Crystal record: MnCo2FeN (P4/mmm)

MnCo2FeN was derived from MnCo2CuN (P4/mmm) by replacing Cu by Fe.

Our DFT code relaxed the cell in r2SCAN, with our DFT code's soft PAW datasets, plane waves to 500 eV, Gaussian smearing of 0.1 eV. That geometry also served for the hybrid HSE06 (VASP). A copy was also relaxed with PBEsol (our DFT code).

Computing times, on virtual CPUs of a shared Intel Xeon server
Method | k-points | One run
r2SCAN (our DFT code) | 10×10×10 | 99 s on 1 CPU
PBEsol (our DFT code) | 10×10×10 | 96 s on 1 CPU
r2SCAN+rVV10 (our DFT code) | 10×10×10 | 91 s on 1 CPU
HSE06 (VASP) | 8×8×8 | not given
PBEsol+DMFT (w2dynamics) | 16×16×16 | not given
One run is the wall time to compute the 5-atom cell from scratch, at fixed geometry with those k-points, plus any analysis of its bands, orbitals and charges, which differs between methods. HSE06 (VASP) takes its exact exchange from every second k-point along each axis. DMFT's k-points and times are for primitive cells, which can have fewer atoms, and one run covers its bands and all the iterations of its loop.

r2SCAN tends to overstate a metal's moments. The formation energy's elemental references include antiferromagnetic fcc Mn. HSE06 tends to make a metal's bands too wide and its moments too large, so a GGA is often nearer to measurement. The density of states is a broadened average over interpolated bands, and can be 20% or more from the value at the Fermi level itself. Bulk MnCo2FeN was computed with parallel spins. At its relaxed geometry under PBEsol, the lower of two antiparallel starts ends about 40 meV per magnetic atom higher, and no other order was tried. That test may not hold for r2SCAN, which finds much larger moments.

The crystal is tetragonal, P4/mmm (No. 123), with a = 3.746 Å, c = 3.843 Å. Its sites are N 1b (0, 0, 1/2); Mn 1a (0, 0, 0); Co 2e (0, 1/2, 1/2); Fe 1c (1/2, 1/2, 0).

Property | r2SCAN | HSE06 | PBEsol
Formation energy (eV/atom) | −0.100 | n/a | −0.086
Spin moment per atom (μB) | 1.89 | 1.99 | 1.35
Volume per atom (Å³) | 10.78 | n/a | 10.02
Bulk modulus (GPa) | n/a | n/a | 240
Density of states at E_F (states/eV per atom) | 0.59 | 0.06 | 0.85
Shear modulus (GPa) | n/a | n/a | 125

It has no band gap in r2SCAN, and the states at the Fermi level are mainly Co d and Fe d. It has none in HSE06 either. The machine-learned potential PET-OMat-S disagrees on the shear modulus, giving 81 GPa. The hybrid HSE06 in our DFT code has no result, as its electronic state failed the program's own checks. Dynamical mean-field theory (PBEsol+DMFT in w2dynamics; U = 8.1 eV and J = 0.88 eV on Co d; U = 7.2 eV and J = 0.82 eV on Fe d; U = 6.8 eV and J = 0.76 eV on Mn d; a static U of 6 eV on N p) describes the paramagnet at 600 K. Such results depend on U and J, and some true Mott insulators stay metals. The paramagnet is a bad metal, in which d electrons of Mn and Fe scatter too strongly to form quasiparticles, so it has no mass enhancement. It has unscreened d moments of up to 2.9 μB.

At 0 K, r2SCAN finds no imaginary vibration at the zone centre.